TaNbCS (Imm2)

The starting structure is that of TaP (I4_1md), with P replaced by equal parts of C and S and half of the Ta replaced by Nb in one ordered arrangement.

GPAW relaxed the cell in PBEsol, with GPAW's PBE PAW data sets, plane waves to 500 eV, Gaussian smearing of 0.1 eV. A copy was also relaxed with the machine-learned potential MACE-MPA-0.

Computing times, on virtual CPUs of a shared server
Method | k-points | One run
PBEsol (GPAW) | 13×13×13 | 6.3 min on 2 CPUs
MACE-MPA-0 | n/a | under 1 s on 1 CPU
One run is the wall time to compute the 4-atom cell from scratch, at fixed geometry with those k-points, plus any analysis of its bands, orbitals and charges, which differs between methods.

The density of states is a broadened average over interpolated bands, and can be 20% or more from the value at the Fermi level itself. The formation energy's elemental references include diamond-cubic C and the S8 molecule. The Fermi velocity is from interpolated bands, which at times puts it 10 to 20% too low.

The crystal is orthorhombic (Imm2). Its primitive cell in extended XYZ format, in Å:
4
Lattice="-3.1482 0 0 0 3.0412 0 1.5741 -1.5206 -5.4972" pbc="T T T"
C 0 1.521 -0.933
S -1.574 1.521 -3.689
Nb -1.574 0 -0.134
Ta 0 0 -2.588

Property | PBEsol | MACE-MPA-0
Formation energy (eV/atom) | −0.754 | −0.541
Volume per atom (Å³) | 13.16 | 13.57
Bulk modulus (GPa) | 251 | 190
Density of states at E_F (states/eV per atom) | 0.16 | n/a
Shear modulus (GPa) | 170 | 91
Debye temperature from elasticity (K) | 574 | 425
Highest phonon at Γ (cm⁻¹) | 569 | 386
Mean Fermi velocity (10⁵ m/s) | 3.4 | n/a

It has no band gap in PBEsol, and the states at the Fermi level are mainly Nb d and Ta d.

At 0 K, PBEsol finds no imaginary vibration at the zone centre.